Relaxed structures: Ta3Nb4Fe

In Ta3Nb4Fe, one Nb atom in 16 (14-fold site) was replaced by V or Mo. All runs used one cell of 32 atoms, in which the atoms and the lattice relaxed.

Ta3Nb4Fe (P4/mmm), spin-polarized, relaxed in PBEsol:
{"group": "P4/mmm", "cell": {"a": 3.214, "c": 12.915}, "sites": [["Fe", "1b", 0, 0, 0.5], ["Nb", "2h", 0.5, 0.5, 0.1308], ["Nb", "2h", 0.5, 0.5, 0.3873], ["Ta", "1a", 0, 0, 0], ["Ta", "2g", 0, 0, 0.2571]]}

V substituting for Nb (14-fold site) in Ta3Nb4Fe (P4/mmm), 1 in 16, spin-polarized, relaxed in PBEsol:
{"group": "I4mm", "cell": {"a": 6.414, "c": 25.719}, "sites": [["Fe", "8c", 0.2385, 0.2385, 0.499], ["Nb", "2a", 0, 0, 0.0551], ["Nb", "2a", 0, 0, 0.1846], ["Nb", "2a", 0, 0, 0.3158], ["Nb", "2a", 0, 0, 0.555], ["Nb", "2a", 0, 0, 0.6847], ["Nb", "2a", 0, 0, 0.8164], ["Nb", "2a", 0, 0, 0.9449], ["Nb", "4b", 0, 0.5, 0.0558], ["Nb", "4b", 0, 0.5, 0.1846], ["Nb", "4b", 0, 0.5, 0.316], ["Nb", "4b", 0, 0.5, 0.4439], ["Ta", "8c", 0.2475, 0.2475, 0.3799], ["Ta", "8c", 0.2498, 0.2498, 0.7504], ["Ta", "8c", 0.2498, 0.2498, 0.121], ["V", "2a", 0, 0, 0.4418]]}

Mo substituting for Nb (14-fold site) in Ta3Nb4Fe (P4/mmm), 1 in 16, spin-polarized, relaxed in PBEsol:
{"group": "I4mm", "cell": {"a": 6.43, "c": 25.698}, "sites": [["Fe", "8c", 0.2443, 0.2443, 0.4994], ["Mo", "2a", 0, 0, 0.4408], ["Nb", "2a", 0, 0, 0.056], ["Nb", "2a", 0, 0, 0.1848], ["Nb", "2a", 0, 0, 0.3152], ["Nb", "2a", 0, 0, 0.5549], ["Nb", "2a", 0, 0, 0.6847], ["Nb", "2a", 0, 0, 0.8165], ["Nb", "2a", 0, 0, 0.9446], ["Nb", "4b", 0, 0.5, 0.0562], ["Nb", "4b", 0, 0.5, 0.1846], ["Nb", "4b", 0, 0.5, 0.3159], ["Nb", "4b", 0, 0.5, 0.4441], ["Ta", "8c", 0.2479, 0.2479, 0.3795], ["Ta", "8c", 0.2498, 0.2498, 0.7502], ["Ta", "8c", 0.25, 0.25, 0.6211]]}
